Relaxed structures: Mn5FeGe3

One point defect at a time was put into Mn5FeGe3: Fe vacancy; Ge vacancy. The perfect cell has 36 atoms. Its lattice was held, and the atoms relaxed.

Mn5FeGe3 (P63/mcm), spin-polarized, relaxed in r2SCAN:
{"group": "P6_3/mcm", "cell": {"a": 7.354, "c": 5.287}, "sites": [["Fe", "2b", 0, 0, 0], ["Ge", "6g", 0, 0.3554, 0.25], ["Mn", "4d", "1/3", "2/3", 0], ["Mn", "6g", 0, 0.3062, 0.75]]}

A neutral Fe vacancy in Mn5FeGe3 (P63/mcm), 36-atom cell, spin-polarized, relaxed in r2SCAN:
{"group": "P-31m", "cell": {"a": 7.354, "c": 10.574}, "sites": [["Fe", "1b", 0, 0, 0.5], ["Fe", "2e", 0, 0, 0.2533], ["Ge", "6k", 0, 0.3539, 0.3729], ["Ge", "6k", 0, 0.3712, 0.8736], ["Mn", "2c", "1/3", "2/3", 0], ["Mn", "2d", "1/3", "2/3", 0.5], ["Mn", "4h", "1/3", "2/3", 0.2511], ["Mn", "6k", 0, 0.2852, 0.1161], ["Mn", "6k", 0, 0.3068, 0.6226]]}

A neutral Fe vacancy in Mn5FeGe3 (P63/mcm), 36-atom cell, spin-polarized, relaxed in PBEsol:
{"group": "P-31m", "cell": {"a": 7.131, "c": 9.913}, "sites": [["Fe", "1b", 0, 0, 0.5], ["Fe", "2e", 0, 0, 0.2671], ["Ge", "6k", 0, 0.3546, 0.3682], ["Ge", "6k", 0, 0.3901, 0.8706], ["Mn", "2c", "1/3", "2/3", 0], ["Mn", "2d", "1/3", "2/3", 0.5], ["Mn", "4h", "1/3", "2/3", 0.2525], ["Mn", "6k", 0, 0.2575, 0.1081], ["Mn", "6k", 0, 0.3087, 0.6224]]}

A neutral Ge vacancy in Mn5FeGe3 (P63/mcm), 36-atom cell, spin-polarized, relaxed in r2SCAN:
{"group": "Amm2", "cell": {"a": 10.574, "b": 12.738, "c": 7.354}, "sites": [["Fe", "4c", 0.1221, 0, 0.9799], ["Fe", "4c", 0.3716, 0, 0.0056], ["Ge", "2b", 0.5, 0, 0.346], ["Ge", "4c", 0.2471, 0, 0.6417], ["Ge", "4d", 0, 0.1696, 0.8283], ["Ge", "4e", 0.5, 0.1777, 0.8208], ["Ge", "8f", 0.2485, 0.1579, 0.1809], ["Mn", "2a", 0, 0, 0.656], ["Mn", "2b", 0.5, 0, 0.6854], ["Mn", "4c", 0.1359, 0, 0.3296], ["Mn", "4d", 0, 0.1525, 0.1668], ["Mn", "4e", 0.5, 0.1545, 0.1504], ["Mn", "8f", 0.1261, 0.1808, 0.5114], ["Mn", "8f", 0.2585, 0.1602, 0.8395], ["Mn", "8f", 0.3742, 0.1616, 0.4943]]}

A neutral Ge vacancy in Mn5FeGe3 (P63/mcm), 36-atom cell, spin-polarized, relaxed in PBEsol:
{"group": "Amm2", "cell": {"a": 9.913, "b": 12.351, "c": 7.131}, "sites": [["Fe", "4c", 0.1231, 0, 0.0036], ["Fe", "4c", 0.3755, 0, 0.0187], ["Ge", "2a", 0, 0, 0.6577], ["Ge", "4c", 0.2496, 0, 0.3704], ["Ge", "4d", 0, 0.1746, 0.1776], ["Ge", "4e", 0.5, 0.1686, 0.1702], ["Ge", "8f", 0.25, 0.1538, 0.8135], ["Mn", "2a", 0, 0, 0.3234], ["Mn", "2b", 0.5, 0, 0.3645], ["Mn", "4c", 0.3866, 0, 0.6674], ["Mn", "4d", 0, 0.1581, 0.8434], ["Mn", "4e", 0.5, 0.1501, 0.8224], ["Mn", "8f", 0.124, 0.1672, 0.5014], ["Mn", "8f", 0.247, 0.1616, 0.1608], ["Mn", "8f", 0.3763, 0.1754, 0.4914]]}
